Relaxed structures from a DFT study of Si on O's site in HfZrO4 (Cmmm)

They can include metastable forms and reference structures, such as a clean host or a free molecule. Learned potentials proposed many of the starting structures, and made any amorphous part.

A periodic cell (Hf12O47SiZr12, charge -2), relaxed in r2SCAN:
72
Lattice="6.855 -6.8707 0 -6.855 -6.8707 0 0 0 -9.7154" pbc="T T T"
O 0.02 -12.36 -8.132
Zr -0.036 -10.167 -8.117
O 3.435 -9.002 -8.101
O -0.024 -8.079 -8.148
Zr -3.323 -6.988 -8.08
Zr 3.364 -6.887 -8.076
O -3.43 -4.809 -8.119
O 3.404 -4.77 -8.102
Zr 0.1 -3.247 -8.141
O -2.946 -9.057 -7.961
O -0.117 -5.448 -7.967
O -0.456 -1.234 -7.962
Hf -0.041 -13.676 -6.496
Hf -3.332 -10.36 -6.473
O 1.4 -10.259 -6.548
O -4.809 -6.925 -6.53
O 2.035 -6.887 -6.49
Hf -0.045 -6.838 -6.481
Hf -3.366 -3.478 -6.508
O -1.307 -3.429 -6.459
O 1.416 -3.31 -6.516
O -1.25 -10.402 -6.413
O -2.103 -6.886 -6.385
O 4.7 -6.743 -6.447
O 0.075 -12.383 -4.868
Zr 0.152 -10.287 -4.869
O -3.392 -9.013 -4.865
O 3.438 -9.009 -4.867
O 0.017 -8.184 -4.867
Zr -3.547 -6.92 -4.869
Zr 3.387 -6.897 -4.87
O 0.056 -5.5 -4.868
O -3.484 -4.78 -4.868
O 3.392 -4.79 -4.865
Zr 0.039 -3.384 -4.868
O -0.027 -1.266 -4.865
O -2.098 -6.886 -3.361
Hf -3.339 -10.358 -3.26
O -1.251 -10.411 -3.332
Hf -0.038 -6.834 -3.256
O 4.702 -6.741 -3.293
O -1.308 -3.426 -3.275
Hf -0.037 -13.668 -3.233
O 1.393 -10.256 -3.182
O -4.804 -6.921 -3.204
O 2.039 -6.888 -3.242
Hf -3.371 -3.476 -3.229
O 1.417 -3.314 -3.216
O -2.915 -9.062 -1.77
O -0.121 -5.449 -1.767
O -0.461 -1.231 -1.775
Zr -3.303 -6.984 -1.658
Zr 3.376 -6.885 -1.659
O 0.004 -12.355 -1.599
Zr -0.064 -10.162 -1.618
O 3.439 -9.002 -1.635
O -0.032 -8.077 -1.589
O -3.422 -4.809 -1.619
O 3.406 -4.768 -1.627
Zr 0.094 -3.244 -1.593
O -1.345 -10.379 0.001
O 1.342 -10.249 -0.015
Si -5.031 -8.156 -0.027
O 2.04 -6.883 -0.012
O 4.629 -6.845 -0.006
O -2.066 -6.73 -0.005
Hf 6.611 -6.74 -0.007
Hf 0.047 -6.475 -0.011
O 1.252 -4.13 -0.008
Hf -3.414 -3.476 -0.011
O -1.331 -3.387 -0.008
Hf 3.366 -3.396 -0.005

A periodic cell (Hf12O47SiZr12), relaxed in r2SCAN:
72
Lattice="6.855 -6.8707 0 -6.855 -6.8707 0 0 0 -9.7154" pbc="T T T"
O -1.371 -10.341 -9.7
O 2.038 -6.872 -9.691
O 1.301 -3.433 -9.712
Si -4.999 -5.965 -9.285
O 0.419 -12.454 -8.31
Zr -0.045 -10.24 -8.1
O -3.337 -9.011 -8.071
O 3.413 -9.002 -8.139
Zr 3.432 -6.915 -8.092
O -0.091 -5.591 -8.095
O 3.389 -4.775 -8.096
Zr -0.079 -3.493 -8.103
O -0.097 -1.356 -8.134
O -0.102 -8.184 -8.045
Zr -3.015 -6.984 -7.956
O -3.145 -4.745 -7.943
O -1.334 -10.395 -6.485
O 1.349 -10.302 -6.521
Hf 3.453 -10.267 -6.479
Hf -6.734 -6.941 -6.521
O -4.691 -6.909 -6.484
O 2.11 -6.865 -6.478
O 4.839 -6.815 -6.531
O 1.346 -3.469 -6.536
Hf 3.417 -3.474 -6.461
Hf 0.077 -6.829 -6.412
O -1.312 -3.375 -6.425
O -1.976 -6.824 -6.208
O 0.013 -12.437 -4.939
Zr 0.05 -10.325 -4.868
O -3.472 -8.974 -4.868
O 3.449 -8.926 -4.877
O 0.04 -8.226 -4.867
Zr 3.482 -6.833 -4.865
Zr 0.058 -3.442 -4.865
O 0.068 -1.313 -4.923
Zr -3.48 -6.813 -4.763
O 0.049 -5.549 -4.81
O -3.469 -4.712 -4.847
O 3.425 -4.744 -4.832
Hf -0.03 -13.708 -3.314
O -1.343 -10.286 -3.278
O 2.05 -6.889 -3.29
O -1.311 -3.383 -3.304
O 1.343 -10.369 -3.213
Hf -3.429 -10.227 -3.218
Hf 3.453 -10.224 -3.248
O -2.129 -6.913 -3.173
Hf -0.088 -6.946 -3.237
O 4.737 -6.903 -3.234
O -4.845 -6.793 -3.196
O 1.357 -3.455 -3.225
O -3.154 -4.711 -1.772
O -0.021 -1.415 -1.779
O -0.231 -12.472 -1.674
Zr 3.289 -6.884 -1.657
Zr -0.032 -3.552 -1.658
Zr -0.059 -10.394 -1.631
O -3.477 -8.961 -1.581
O 3.382 -8.981 -1.586
O -0.002 -8.244 -1.625
O 0.009 -5.61 -1.624
O 3.393 -4.747 -1.63
Zr -3.566 -6.759 -1.485
Hf -0.258 -0.32 -0.188
O 1.304 -10.234 -0.005
O -2.051 -6.938 -0.034
Hf 0.008 -6.941 -0.025
O 4.665 -6.798 -0.03
Hf -3.471 -3.629 -0.021
Hf 3.377 -3.455 -0.005
O -1.355 -3.406 -0.04

A periodic cell (Hf12O47SiZr12, charge +2), relaxed in r2SCAN:
72
Lattice="6.855 -6.8707 0 -6.855 -6.8707 0 0 0 -9.7154" pbc="T T T"
O 1.412 -10.652 -9.675
O -1.342 -10.335 -9.702
O 2.078 -6.911 -9.712
Si -5.003 -5.489 -9.154
O 0.372 -12.433 -8.189
O -3.647 -4.788 -8.243
Zr -0.1 -10.212 -8.051
O -3.389 -9.058 -8.086
O 3.42 -8.983 -8.086
O -0.059 -8.188 -8.066
Zr 3.433 -6.855 -8.088
O -0.01 -5.57 -8.105
O 3.399 -4.78 -8.109
Zr 0.032 -3.47 -8.095
O -0.011 -1.346 -8.145
Zr -3.085 -7.082 -7.999
O -1.362 -10.391 -6.487
O 1.32 -10.292 -6.507
Hf 3.392 -10.31 -6.465
Hf -6.743 -6.959 -6.49
O -4.694 -6.945 -6.493
O 2.118 -6.864 -6.473
O 4.839 -6.83 -6.534
O -1.385 -3.512 -6.529
O 1.324 -3.469 -6.467
Hf 0.072 -6.82 -6.419
Hf 3.386 -3.521 -6.441
O -1.996 -6.741 -6.311
O 0.015 -12.448 -4.914
Zr 0.015 -10.336 -4.857
O -3.418 -8.993 -4.892
O 3.431 -9.012 -4.892
O -0.002 -8.225 -4.876
Zr 3.499 -6.886 -4.873
O -3.468 -4.75 -4.864
Zr -0.072 -3.475 -4.865
O -0.01 -1.355 -4.907
Zr -3.446 -6.866 -4.801
O 0.027 -5.563 -4.799
O 3.438 -4.771 -4.821
O -1.361 -10.267 -3.258
Hf -3.451 -10.244 -3.252
O 2.065 -6.896 -3.298
Hf 6.841 -6.869 -3.298
O -4.82 -6.816 -3.251
Hf -3.448 -3.468 -3.253
O 1.335 -3.438 -3.29
O 1.327 -10.365 -3.227
Hf -0.044 -6.957 -3.231
O -2.118 -6.875 -3.152
O 4.753 -6.933 -3.241
O -1.359 -3.447 -3.217
O -0.242 -12.443 -1.713
Zr -0.074 -10.391 -1.661
O 3.38 -8.944 -1.675
Zr 3.326 -6.807 -1.685
O 3.411 -4.734 -1.651
Zr 0.064 -3.513 -1.666
O 0.114 -1.365 -1.672
O -3.519 -8.958 -1.581
O 0.042 -8.257 -1.585
O 0.045 -5.588 -1.629
O -3.395 -4.711 -1.552
Zr -3.531 -6.828 -1.546
Hf 3.57 -10.096 -0.07
Hf -0.158 -0.161 -0.137
O -2.053 -6.912 -0.016
Hf 0.018 -6.884 -0.022
O 4.724 -6.88 -0.037
O 1.352 -3.476 -0.002
Hf 3.413 -3.462 -0.017
O -1.306 -3.393 -0.026

A periodic cell (Hf12O47SiZr12, charge +2, atomic moments summing to 1.2 μB), relaxed in r2SCAN:
72
Lattice="6.855 -6.8707 0 -6.855 -6.8707 0 0 0 -9.7154" pbc="T T T"
O 1.429 -10.647 -9.694
O -1.334 -10.331 -9.706
O -2.078 -6.944 -9.688
O 2.056 -6.892 -9.71
Si -4.987 -5.432 -9.181
O 0.38 -12.435 -8.252
O -3.678 -4.809 -8.178
O -3.373 -9.059 -8.066
O 3.427 -8.992 -8.118
O -0.036 -8.202 -8.07
Zr 3.418 -6.852 -8.095
O -0.018 -5.578 -8.1
O 3.408 -4.778 -8.116
Zr 0.043 -3.49 -8.099
O -0.008 -1.355 -8.128
Zr -0.118 -10.215 -8.044
Zr -3.137 -7.08 -7.943
O -1.358 -10.404 -6.484
O 1.318 -10.293 -6.515
Hf 3.399 -10.292 -6.483
Hf -6.752 -6.952 -6.485
O -4.702 -6.938 -6.478
O 2.114 -6.864 -6.473
O 4.837 -6.824 -6.544
O -1.377 -3.509 -6.536
O 1.333 -3.473 -6.477
Hf 0.075 -6.834 -6.418
Hf 3.389 -3.528 -6.438
O -2.001 -6.785 -6.321
O 0.014 -12.45 -4.914
Zr 0.038 -10.339 -4.863
O -3.415 -8.988 -4.887
O 3.437 -8.986 -4.92
O -0.009 -8.232 -4.872
Zr 3.499 -6.868 -4.87
O -3.464 -4.743 -4.88
Zr -0.057 -3.473 -4.876
O 0 -1.345 -4.907
O 0.014 -5.568 -4.808
O 3.437 -4.77 -4.824
Zr -3.439 -6.862 -4.74
O -1.345 -10.318 -3.258
O 2.057 -6.889 -3.303
Hf 6.833 -6.866 -3.29
O 1.342 -3.454 -3.29
Hf -3.43 -3.441 -3.275
O -1.339 -3.425 -3.254
O 1.333 -10.364 -3.229
Hf -3.442 -10.229 -3.24
Hf -0.076 -6.957 -3.232
O 4.751 -6.889 -3.231
O -4.831 -6.804 -3.221
O -2.125 -6.879 -3.144
Zr -0.073 -10.387 -1.665
O 3.386 -8.919 -1.678
Zr 3.299 -6.793 -1.683
Zr 0.058 -3.534 -1.682
O 0.022 -1.4 -1.705
O -0.142 -12.475 -1.635
O -3.472 -8.973 -1.601
O 0.045 -8.268 -1.584
O 0.02 -5.602 -1.624
O 3.419 -4.732 -1.639
O -3.302 -4.649 -1.648
Zr -3.614 -6.771 -1.437
Hf 3.586 -10.106 -0.114
Hf -0.18 -0.242 -0.13
Hf -0.011 -6.896 -0.016
O 4.714 -6.901 -0.036
O 1.352 -3.46 -0.016
O -1.296 -3.396 -0.02
Hf 3.414 -3.43 -0.03

A periodic cell (Hf12O47SiZr12, charge +4), relaxed in r2SCAN:
72
Lattice="6.855 -6.8707 0 -6.855 -6.8707 0 0 0 -9.7154" pbc="T T T"
O 1.414 -3.12 -9.666
Si -5.097 -8.426 -9.083
O -3.692 -8.887 -8.217
O 0.294 -1.347 -8.212
O 0.044 -12.401 -8.122
Zr 0.032 -10.253 -8.084
O 3.425 -8.966 -8.104
O -0.02 -8.166 -8.098
Zr 3.389 -6.889 -8.079
O -0.067 -5.566 -8.089
O -3.396 -4.715 -8.094
O 3.417 -4.743 -8.099
Zr -3.118 -6.683 -7.967
Zr -0.197 -3.568 -8.017
O -4.696 -6.828 -6.567
Hf 0.066 -13.654 -6.458
O 1.316 -10.27 -6.463
O -1.397 -10.242 -6.527
O 2.13 -6.864 -6.452
O 4.844 -6.897 -6.54
O 1.298 -3.444 -6.534
Hf 3.361 -10.229 -6.434
O -2.013 -6.884 -6.366
Hf 0.094 -6.905 -6.422
Hf 3.377 -3.477 -6.449
O -1.384 -3.374 -6.439
O 0.032 -12.402 -4.876
Zr -0.08 -10.261 -4.862
O -3.479 -8.977 -4.883
Zr -3.518 -6.866 -4.851
Zr 3.545 -6.875 -4.862
O 0.029 -5.508 -4.878
O -3.448 -4.756 -4.88
O 3.426 -4.741 -4.876
O 0.067 -1.282 -4.892
O 3.432 -8.971 -4.827
O 0.02 -8.167 -4.822
Zr 0.046 -3.399 -4.848
Hf -3.444 -10.263 -3.256
O 1.336 -10.283 -3.285
Hf -6.832 -6.881 -3.255
O -2.075 -6.856 -3.257
O 2.1 -6.853 -3.3
Hf 0.042 -6.783 -3.258
Hf -3.455 -3.483 -3.252
O -1.365 -10.277 -3.225
O -4.75 -6.902 -3.189
O 4.801 -6.869 -3.211
O -1.351 -3.406 -3.242
O 1.33 -3.372 -3.21
O 0.061 -12.354 -1.673
Zr 0.069 -10.212 -1.674
Zr -3.296 -6.9 -1.693
Zr 3.339 -6.936 -1.678
O 3.387 -4.796 -1.683
Zr -0.081 -3.378 -1.662
O -3.399 -9.007 -1.558
O 3.418 -9.002 -1.64
O -0.002 -8.136 -1.643
O 0.036 -5.484 -1.585
O -3.475 -4.801 -1.581
O -0.013 -1.246 -1.55
Hf -0.221 -13.495 -0.097
Hf 3.593 -3.655 -0.091
O -1.298 -10.358 -0.018
O 1.348 -10.258 -0.005
Hf 3.403 -10.276 -0.022
O -2.095 -6.857 -0.005
Hf 0.026 -6.875 -0.021
O 2.069 -6.856 -0.001
O 4.708 -6.796 -0.021
O -1.35 -3.411 0

A periodic cell (Hf12O47SiZr12, charge -1, atomic moments summing to 0.6 μB), relaxed in r2SCAN:
72
Lattice="6.855 -6.8707 0 -6.855 -6.8707 0 0 0 -9.7154" pbc="T T T"
O -1.372 -10.257 -9.711
Hf 6.594 -7.088 -9.687
O -2.02 -6.984 -9.697
Hf 0.018 -6.97 -9.714
O 4.634 -6.843 -9.704
Hf -3.403 -3.661 -9.696
O -1.332 -3.395 -9.702
Hf 3.386 -3.437 -9.714
Zr -0.064 -10.389 -8.085
O -3.436 -8.973 -8.101
O 3.358 -9.007 -8.149
O 0.039 -8.238 -8.079
Zr 3.336 -6.899 -8.073
Zr -3.353 -6.818 -8.084
O -0.005 -5.592 -8.101
O 3.413 -4.755 -8.092
Zr -0.029 -3.511 -8.074
O -0.014 -1.371 -8.063
O -0.302 -12.433 -8.03
O -3.01 -4.707 -7.915
O 1.366 -10.385 -6.521
Hf -3.418 -10.266 -6.487
Hf 3.471 -10.239 -6.467
Hf -6.853 -6.868 -6.472
Hf -0.012 -6.901 -6.464
O 4.742 -6.946 -6.488
O -4.797 -6.82 -6.487
O 1.367 -3.454 -6.512
O -1.336 -10.261 -6.434
O -2.046 -6.901 -6.4
O 2.071 -6.866 -6.449
O -1.291 -3.323 -6.413
Zr 0.074 -10.324 -4.863
O -3.497 -8.974 -4.857
O 0.087 -8.223 -4.858
Zr -3.478 -6.819 -4.874
Zr 3.476 -6.84 -4.858
O 0.049 -5.541 -4.872
O -3.436 -4.713 -4.858
O 3.439 -4.744 -4.868
Zr 0.072 -3.409 -4.857
O -0.033 -12.427 -4.848
O 3.414 -8.937 -4.846
O 0.05 -1.307 -4.845
O -2.015 -6.874 -3.398
O -1.344 -10.282 -3.295
Hf 0.029 -6.876 -3.273
O 2.086 -6.856 -3.253
O -1.298 -3.342 -3.307
O 1.358 -10.375 -3.192
Hf -3.427 -10.3 -3.244
Hf 3.461 -10.255 -3.23
Hf -6.808 -6.872 -3.212
O -4.759 -6.851 -3.241
O 4.764 -6.915 -3.231
O 1.36 -3.459 -3.19
O -3.016 -4.714 -1.778
O -0.001 -8.224 -1.654
Zr -3.202 -6.88 -1.669
O -0.241 -12.429 -1.647
Zr -0.086 -10.363 -1.641
O -3.389 -8.982 -1.632
O 3.377 -9.008 -1.562
Zr 3.384 -6.909 -1.642
O -0.039 -5.591 -1.619
O 3.423 -4.759 -1.623
Zr -0.056 -3.501 -1.634
O -0.062 -1.371 -1.63
Si -4.92 -5.957 -0.088
O 1.321 -10.462 -0.022
O 2.047 -6.856 -0.013
O 1.32 -3.434 -0.008

A periodic cell (Hf12O47SiZr12, charge +1, atomic moments summing to 0.6 μB), relaxed in r2SCAN:
72
Lattice="6.855 -6.8707 0 -6.855 -6.8707 0 0 0 -9.7154" pbc="T T T"
O -1.379 -10.38 -9.704
O 1.297 -10.198 -9.709
O -2.046 -6.907 -9.712
O 2.06 -6.904 -9.698
Si -4.794 -5.731 -9.063
O 0.489 -12.419 -8.29
O 3.463 -9.037 -8.157
Zr -0.069 -10.191 -8.098
O -3.377 -9.111 -8.081
Zr 3.447 -6.942 -8.095
O -0.018 -5.563 -8.094
O 3.377 -4.825 -8.105
Zr -0.032 -3.467 -8.121
O -0.054 -1.324 -8.145
O -0.186 -8.151 -8.043
O -3.636 -4.876 -8.031
Zr -2.995 -7.184 -7.918
O -1.359 -10.421 -6.494
Hf 3.404 -10.289 -6.502
O 1.313 -10.248 -6.519
O -4.673 -6.995 -6.477
Hf -6.713 -6.945 -6.489
O 2.128 -6.888 -6.482
O 4.858 -6.813 -6.537
O -1.371 -3.494 -6.503
O 1.328 -3.462 -6.513
Hf 0.092 -6.806 -6.411
Hf 3.395 -3.56 -6.444
O -1.97 -6.765 -6.235
O 3.444 -8.952 -4.952
O 0.044 -12.442 -4.915
Zr 0.007 -10.315 -4.868
O -3.434 -8.996 -4.895
O 0.012 -8.214 -4.876
Zr 3.508 -6.85 -4.87
O -3.498 -4.731 -4.878
Zr 0.001 -3.454 -4.875
O 0.034 -1.322 -4.914
O 0.052 -5.544 -4.798
O 3.411 -4.769 -4.804
Zr -3.459 -6.833 -4.746
Hf -0.01 -13.722 -3.289
O -1.361 -10.286 -3.261
Hf 3.417 -10.236 -3.307
O 2.066 -6.923 -3.304
O -1.337 -3.344 -3.304
O 1.324 -10.33 -3.231
Hf -3.452 -10.195 -3.218
O -2.12 -6.917 -3.162
Hf -0.08 -6.945 -3.236
O 4.762 -6.913 -3.227
O -4.825 -6.84 -3.189
O 1.329 -3.426 -3.248
O -3.184 -4.703 -1.838
Zr 3.296 -6.869 -1.677
O 3.39 -4.764 -1.663
Zr -0.045 -3.513 -1.666
O 0.004 -1.372 -1.678
O -0.101 -12.449 -1.647
Zr -0.058 -10.34 -1.63
O -3.487 -8.965 -1.552
O 3.378 -8.973 -1.635
O -0.004 -8.219 -1.605
O 0.021 -5.584 -1.637
Zr -3.565 -6.731 -1.45
Hf 6.659 -7.049 -0.135
Hf -3.467 -3.518 -0.129
Hf 0.015 -6.874 -0.022
O 4.715 -6.829 -0.042
O -1.378 -3.486 -0.015
O 1.303 -3.457 -0.023
Hf 3.374 -3.518 -0.031

A periodic cell (Hf12O47SiZr12, charge +3, atomic moments summing to 0.6 μB), relaxed in r2SCAN:
72
Lattice="6.855 -6.8707 0 -6.855 -6.8707 0 0 0 -9.7154" pbc="T T T"
O 1.414 -10.664 -9.661
O -1.345 -10.334 -9.71
Si -5.041 -5.416 -9.093
O 0.334 -12.419 -8.19
O -3.655 -4.812 -8.231
O -3.399 -9.044 -8.093
O 3.416 -8.987 -8.1
O -0.06 -8.184 -8.083
Zr 3.402 -6.852 -8.082
O -0.027 -5.574 -8.103
O 3.41 -4.777 -8.107
Zr 0.033 -3.479 -8.094
O 0.01 -1.345 -8.135
Zr -0.148 -10.193 -8.033
Zr -3.11 -7.064 -7.992
O -1.375 -10.38 -6.466
O 1.311 -10.297 -6.521
Hf 3.386 -10.28 -6.462
O -4.715 -6.93 -6.512
O 2.118 -6.869 -6.462
O 4.834 -6.837 -6.54
O -1.391 -3.505 -6.53
O 1.317 -3.471 -6.467
Hf 0.079 -0.092 -6.47
Hf 0.074 -6.832 -6.423
Hf 3.371 -3.51 -6.441
O -2.008 -6.8 -6.327
O 0.031 -12.454 -4.899
Zr 0.028 -10.339 -4.858
O -3.434 -8.988 -4.884
O 3.431 -9.002 -4.887
O 0.013 -8.23 -4.876
Zr 3.522 -6.872 -4.871
O -3.475 -4.75 -4.876
Zr -0.077 -3.48 -4.865
O 0 -1.351 -4.887
Zr -3.488 -6.866 -4.849
O 0.023 -5.571 -4.812
O 3.434 -4.768 -4.826
Hf -3.453 -10.251 -3.254
O 2.083 -6.891 -3.301
Hf 6.853 -6.869 -3.275
Hf -3.445 -3.463 -3.259
O 1.335 -3.446 -3.288
O 1.327 -10.365 -3.223
O -1.355 -10.299 -3.248
Hf 0.007 -6.959 -3.245
O -2.093 -6.876 -3.21
O 4.773 -6.899 -3.225
O -4.787 -6.828 -3.218
O -1.361 -3.456 -3.221
Zr -0.072 -10.381 -1.66
O 3.379 -8.942 -1.678
Zr -3.389 -6.829 -1.655
Zr 3.329 -6.804 -1.681
Zr 0.067 -3.52 -1.669
O 0.082 -1.377 -1.668
O -0.126 -12.469 -1.636
O -3.497 -8.945 -1.581
O 0.037 -8.259 -1.585
O 0.025 -5.596 -1.639
O -3.396 -4.717 -1.567
O 3.415 -4.735 -1.647
Hf 3.58 -10.094 -0.084
Hf -0.19 -0.199 -0.112
O -2.087 -6.894 -0.028
Hf 0.015 -6.873 -0.025
O 2.067 -6.895 0
O 4.715 -6.907 -0.029
O 1.351 -3.482 -0.004
Hf 3.408 -3.464 -0.018
O -1.305 -3.392 -0.025

A periodic cell (Hf12O47SiZr12, charge +6), relaxed in r2SCAN:
72
Lattice="6.855 -6.8707 0 -6.855 -6.8707 0 0 0 -9.7154" pbc="T T T"
Hf -0.258 -12.985 -9.692
Si 1.613 -1.651 -9.032
O -3.787 -8.86 -8.315
O 0.212 -1.349 -8.211
Zr 0.041 -10.184 -8.052
O 3.383 -8.988 -8.126
O -0.043 -8.147 -8.099
Zr 3.394 -6.913 -8.107
O -0.088 -5.548 -8.146
O -3.339 -4.704 -8.107
O 3.363 -4.749 -8.139
Zr -3.141 -6.681 -7.981
Zr -0.353 -3.577 -8.012
O 0.072 -12.303 -7.903
O -1.464 -10.198 -6.59
O -4.709 -6.887 -6.596
O 4.823 -6.937 -6.556
O 1.223 -3.43 -6.594
O 1.277 -10.226 -6.461
Hf -6.809 -6.909 -6.508
O 2.122 -6.858 -6.485
Hf 3.312 -3.522 -6.463
Hf 3.315 -10.247 -6.434
O -2.016 -6.857 -6.402
Hf 0.088 -6.809 -6.441
O -1.43 -3.376 -6.383
O -0.005 -12.375 -4.986
Zr -0.17 -10.221 -4.921
O -3.511 -9.009 -4.911
O -0.02 -8.165 -4.903
Zr -3.505 -6.894 -4.861
Zr 3.505 -6.904 -4.875
O -3.488 -4.782 -4.893
O 3.382 -4.751 -4.883
O 0.051 -1.279 -4.878
O 3.413 -8.981 -4.841
O 0.035 -5.505 -4.838
Zr 0.044 -3.382 -4.841
Hf 0.008 -13.551 -3.457
O 1.301 -10.305 -3.363
Hf -3.471 -10.254 -3.264
O -2.1 -6.9 -3.271
Hf 0.01 -6.901 -3.311
O 2.083 -6.9 -3.303
Hf -3.466 -3.494 -3.282
O -1.381 -10.311 -3.241
O -4.807 -6.971 -3.221
O 4.833 -6.926 -3.211
O -1.359 -3.387 -3.221
O 1.291 -3.298 -3.154
O 0.099 -12.4 -1.8
Zr 0.105 -10.236 -1.753
O 3.318 -9.022 -1.661
Zr 3.345 -6.959 -1.691
Zr -3.36 -6.898 -1.69
O 3.312 -4.81 -1.693
Zr -0.105 -3.679 -1.673
O -0.024 -8.205 -1.632
O 0.002 -5.603 -1.633
O -3.46 -4.803 -1.617
O -3.327 -9.041 -1.546
O -5.083 -7.108 -0.131
O 4.805 -6.866 -0.059
Hf 3.616 -3.675 -0.13
O -1.374 -3.341 -0.079
O 1.307 -3.085 -0.059
O -1.234 -10.848 -0.044
O 1.305 -10.406 -0.015
Hf 3.37 -10.28 -0.049
O -2.105 -6.888 -0.022
Hf 0.014 -6.939 -0.016
O 2.066 -6.883 -0.023

A periodic cell (Hf12O47SiZr12, charge +5, atomic moments summing to 0.4 μB), relaxed in r2SCAN:
72
Lattice="6.855 -6.8707 0 -6.855 -6.8707 0 0 0 -9.7154" pbc="T T T"
O -4.89 -7.125 -9.708
O 1.349 -3.139 -9.702
Si 1.672 -1.701 -8.975
O -3.742 -8.903 -8.242
O 0.236 -1.357 -8.224
O -0.008 -12.377 -8.076
Zr -0.006 -10.232 -8.091
O 3.402 -8.978 -8.119
O -0.027 -8.17 -8.108
Zr 3.384 -6.899 -8.109
O -0.094 -5.575 -8.135
O 3.388 -4.755 -8.135
O -3.353 -4.699 -8.118
Zr -3.157 -6.669 -8.018
Zr -0.339 -3.612 -8.014
O -1.445 -10.237 -6.552
O -4.728 -6.852 -6.604
O 4.817 -6.919 -6.55
O 1.235 -3.43 -6.605
Hf 0.035 -13.698 -6.488
O 1.274 -10.281 -6.484
O 2.105 -6.868 -6.488
Hf 3.337 -3.518 -6.469
Hf 3.311 -10.24 -6.443
O -2.036 -6.881 -6.419
Hf 0.067 -6.867 -6.448
O -1.434 -3.389 -6.397
O 0.002 -12.398 -4.924
Zr -0.123 -10.233 -4.896
O -3.519 -9 -4.919
O -0.008 -8.168 -4.869
Zr -3.51 -6.887 -4.878
Zr 3.489 -6.897 -4.881
O 0.026 -5.506 -4.88
O -3.489 -4.778 -4.902
O 3.365 -4.754 -4.889
Zr 0.045 -3.388 -4.86
O 0.048 -1.279 -4.906
O 3.387 -8.984 -4.842
Hf 0.001 -13.648 -3.372
Hf -3.467 -10.257 -3.276
O 1.303 -10.322 -3.322
O -2.097 -6.88 -3.283
O 2.078 -6.877 -3.305
Hf 0.013 -6.837 -3.296
Hf -3.48 -3.504 -3.278
O -1.366 -3.405 -3.251
O -1.387 -10.3 -3.25
O -4.792 -6.933 -3.22
O 4.804 -6.904 -3.24
O 1.296 -3.334 -3.19
O 0.037 -12.403 -1.716
Zr 0.055 -10.228 -1.708
O 3.364 -9.016 -1.674
O -0.011 -8.173 -1.667
Zr 3.351 -6.953 -1.697
Zr -3.345 -6.905 -1.696
O 3.359 -4.812 -1.716
Zr -0.117 -3.536 -1.683
O -3.407 -9.033 -1.57
O 0.009 -5.527 -1.615
O -3.473 -4.802 -1.603
Hf 3.363 -10.263 -0.051
Hf 3.586 -3.676 -0.135
O -1.378 -3.353 -0.052
Hf -0.193 -13.383 -0.048
O -1.307 -10.438 -0.047
O 1.314 -10.31 -0.019
O -2.084 -6.889 -0.032
Hf 0.02 -6.934 -0.035
O 2.064 -6.877 -0.03
O 4.738 -6.835 -0.049

A periodic cell (Hf12O47SiZr12, charge -4), relaxed in r2SCAN:
72
Lattice="6.855 -6.8707 0 -6.855 -6.8707 0 0 0 -9.7154" pbc="T T T"
O 1.355 -4.116 -9.713
Zr 0.145 -3.174 -8.215
O 0 -12.36 -8.147
Zr -0.043 -10.177 -8.112
O 3.427 -9.007 -8.097
O -0.015 -8.086 -8.131
Zr -3.417 -7.045 -8.136
Zr 3.356 -6.888 -8.07
O -3.477 -4.822 -8.108
O 3.43 -4.78 -8.085
O -0.052 -5.432 -7.969
O -2.929 -9.05 -7.924
O -0.507 -1.21 -7.921
Hf -0.032 -13.642 -6.493
O 1.388 -10.261 -6.531
O -4.823 -6.913 -6.462
O 2.035 -6.891 -6.477
Hf -0.062 -6.807 -6.489
Hf -3.357 -3.497 -6.507
Hf 3.485 -3.497 -6.463
O -1.331 -3.42 -6.455
O 1.425 -3.289 -6.458
O -1.257 -10.405 -6.408
O -2.092 -6.852 -6.41
O 4.69 -6.725 -6.434
O 0.038 -12.357 -4.863
Zr 0.125 -10.256 -4.86
O -3.339 -9.007 -4.859
O 3.423 -9.01 -4.861
O 0.001 -8.166 -4.86
Zr -3.481 -6.923 -4.861
Zr 3.389 -6.911 -4.859
O 0.044 -5.49 -4.861
O -3.474 -4.777 -4.859
O 3.393 -4.793 -4.856
Zr 0.009 -3.362 -4.859
O -0.077 -1.244 -4.861
O -1.257 -10.408 -3.314
O -4.823 -6.917 -3.255
O -2.092 -6.85 -3.309
O 4.689 -6.731 -3.282
O -1.331 -3.419 -3.265
O 1.424 -3.294 -3.266
Hf -0.034 -13.641 -3.235
O 1.387 -10.258 -3.188
O 2.033 -6.89 -3.244
Hf -0.064 -6.806 -3.233
Hf -3.356 -3.493 -3.212
Hf 3.484 -3.491 -3.248
O -2.916 -9.046 -1.794
O -0.496 -1.209 -1.802
O -0.048 -5.435 -1.748
O 0 -12.359 -1.576
Zr -0.048 -10.176 -1.609
O 3.427 -9.006 -1.623
O -0.012 -8.083 -1.589
Zr -3.413 -7.041 -1.583
Zr 3.348 -6.887 -1.649
O -3.476 -4.821 -1.614
O 3.43 -4.779 -1.632
Zr 0.151 -3.172 -1.502
O -1.339 -10.345 0
O 1.334 -10.25 -0.004
Si -5.058 -8.233 -0.005
O 2.039 -6.885 0
O 4.616 -6.86 -0.004
Hf 6.606 -6.84 -0.005
O -2.027 -6.688 -0.002
Hf 0.015 -6.474 0.001
Hf -3.402 -3.511 -0.002
O -1.372 -3.496 -0.004
Hf 3.363 -3.378 0
